Relaxed structures: In2PCl

In In2PCl, every Cl atom was replaced by Br or I. Each began in the structure of In2PCl, and the atoms and the lattice relaxed within its symmetry.

In2PBr (P-6m2), held on the lattice of In2PCl, relaxed in rev-vdW-DF2 (VASP) (doubtful):
{"group": "P-6m2", "cell": {"a": 4.18, "c": 18.25}, "sites": [["Br", "2h", "1/3", "2/3", 0.2017], ["In", "2h", "1/3", "2/3", 0.4022], ["In", "2i", "2/3", "1/3", 0.1078], ["P", "2g", 0, 0, 0.3689]]}
